Cs2SrMnI6 (Fm-3m)

Cs2SrMnI6 was modelled from Cs2SrMgBr6 (Fm-3m) by replacing Mg by Mn, then replacing Br by I.

Method
Structure relaxed by HSE06 in our DFT code. Relaxed separately: r2SCAN (our DFT code) and the machine-learned potential MACE-MPA-0.

Computing times, on virtual CPUs of a shared AMD EPYC server
Method | k-points | One run
HSE06 (our DFT code) | 4×4×4 | 57 s on 8 CPUs
r2SCAN (our DFT code) | 4×4×4 | 58 s on 2 CPUs
r2SCAN+rVV10 (our DFT code) | 4×4×4 | 39 s on 4 CPUs
TASK (GPAW) | 4×4×4 | not given
HSEsol (our DFT code) | 2×2×2 | 51 s on 2 CPUs
MACE-MPA-0 | n/a | under 1 s on 1 CPU
PBEsol+DMFT (w2dynamics) | 4×4×4 | not given
One run is the wall time to compute the 10-atom cell from scratch, at fixed geometry with those k-points, plus any analysis of its bands, orbitals and charges, which differs between methods. Semilocal runs correct the energies, forces and stresses of HSEsol (our DFT code) for a coarse k-mesh, and a single run's time leaves them out. DMFT's k-points and times are for primitive cells, which can have fewer atoms, and one run covers its bands and all the iterations of its loop.

A machine-learned potential finds that this structure, once disturbed, distorts and gains at least 7 meV per atom. Spin-orbit coupling is left out of the properties listed below, though the crystal holds I. The formation energy's elemental references include the I2 molecule and antiferromagnetic fcc Mn. Bulk Cs2SrMnI6 was computed with parallel spins. At its relaxed geometry under PBEsol, one antiparallel start ends within 15 meV per magnetic atom, so the true order is left open.

Properties
Property | HSE06 | r2SCAN | MACE-MPA-0
Band gap (eV) | 3.69 | 2.95 | n/a
Formation energy (eV/atom) | −1.591 | −1.692 | −1.430
Spin moment per atom (μB) | 0.50 | 0.50 | n/a
Volume per atom (Å³) | 46.23 | 45.74 | 46.49
Bulk modulus (GPa) | n/a | n/a | 19

LDA in the program VASP disagrees on the band gap, giving 1.54 eV. PBEsol in our DFT code disagrees on the band gap, giving 1.72 eV. Dynamical mean-field theory (PBEsol+DMFT in w2dynamics; U = 6.8 eV and J = 0.76 eV on Mn d; a static U of 3 eV on I p) describes the paramagnet at 600 K. Such results depend on U and J, and a gap is typically 0.6 eV off. The paramagnet is an insulator, whose states are 11% Mn d just below the gap and 1% just above. It has a gap of about 4.1 eV and unscreened d moments of up to 4.9 μB.

Stability
At 0 K, HSE06 finds a vibration that is very soft or unstable.

Structure
The crystal is cubic (Fm-3m). Its primitive cell in POSCAR format:
Cs2SrMnI6
1.0
0 6.1369 6.1369
6.1369 0 6.1369
6.1369 6.1369 0
Mn I Sr Cs
1 6 1 2
Direct
0.5 0.5 0.5
0.7372 0.2628 0.2628
0.2628 0.7372 0.7372
0.2628 0.7372 0.2628
0.7372 0.2628 0.7372
0.2628 0.2628 0.7372
0.7372 0.7372 0.2628
0 0 0
0.25 0.25 0.25
0.75 0.75 0.75